Computed properties of Ta3NbSb4O4 (P1)

This crystal was built from TaNO (P21/c) by replacing 25% of the Ta by Nb in an ordered pattern, then replacing N by Sb.

The geometry is from PBEsol (our DFT code, 420 eV cutoff). Values from the machine-learned potential MACE-MPA-0 and r2SCAN (VASP) follow a separate relaxation.

Computing times, on virtual CPUs of a shared AMD EPYC server
Method | k-points | One run
PBEsol (our DFT code) | 6×6×6 | 3.7 min on 1 CPU
r2SCAN (VASP) | 6×6×6 | not given
HSE06 (VASP) | 3×3×3 | not given
MACE-MPA-0 | n/a | under 1 s on 1 CPU
PBEsol+DMFT (w2dynamics) | 6×6×6 | not given
One run is the wall time to compute the 12-atom cell from scratch, at fixed geometry with those k-points, plus any analysis of its bands, orbitals and charges, which differs between methods. DMFT's k-points and times are for primitive cells, which can have fewer atoms, and one run covers its bands and all the iterations of its loop.

An atom moved by 1.2 Å as the cell relaxed, so its bonds may not be those that it was built with. The cell's proportions changed by 32% as it relaxed. The density of states is a broadened average over interpolated bands, and can be 20% or more from the value at the Fermi level itself.

data_Ta3NbSb4O4
_symmetry_space_group_name_H-M 'P1'
_symmetry_Int_Tables_number 1
_cell_length_a 5.567
_cell_length_b 6.123
_cell_length_c 6.208
_cell_angle_alpha 84.86
_cell_angle_beta 85.63
_cell_angle_gamma 85.28
loop_
_atom_site_label
_atom_site_fract_x
_atom_site_fract_y
_atom_site_fract_z
Sb1 0.301 0.9089 0.4113
Sb2 0.7028 0.0916 0.5929
Sb3 0.75 0.087 0.0806
Sb4 0.2474 0.9151 0.9212
O1 0.8428 0.5979 0.3843
O2 0.1604 0.3988 0.6106
O3 0.3569 0.4504 0.1874
O4 0.6394 0.5501 0.8134
Nb1 0.9558 0.665 0.7115
Ta1 0.0456 0.3345 0.2905
Ta2 0.3568 0.3678 0.8633
Ta3 0.641 0.633 0.1331

At 0 K, MACE-MPA-0 finds no imaginary vibration at the zone centre.

Property | Method and value
Formation energy (eV/atom) | PBEsol gives −1.131, MACE-MPA-0 gives −1.142, r2SCAN gives −1.199
Volume per atom (Å³) | PBEsol gives 17.46, MACE-MPA-0 gives 18.31, r2SCAN gives 17.89
Bulk modulus (GPa) | MACE-MPA-0 gives 81
Density of states within 0.4 eV of E_F (states/eV per atom) | PBEsol gives 0.42, r2SCAN gives 0.38

It has no band gap in PBEsol. The hybrid HSE06 in our DFT code has no result, as its relaxation didn't settle in 14 steps. Dynamical mean-field theory (PBEsol+DMFT in w2dynamics; U = 3.1 eV and J = 0.48 eV on Nb d; a static U of 8 eV on O p and 2 eV on Sb p) describes the paramagnet at 600 K. Such results depend on U and J, and some true Mott insulators stay metals. The paramagnet is a Fermi liquid. It has a mass enhancement of 1.0 and no large unscreened d moment.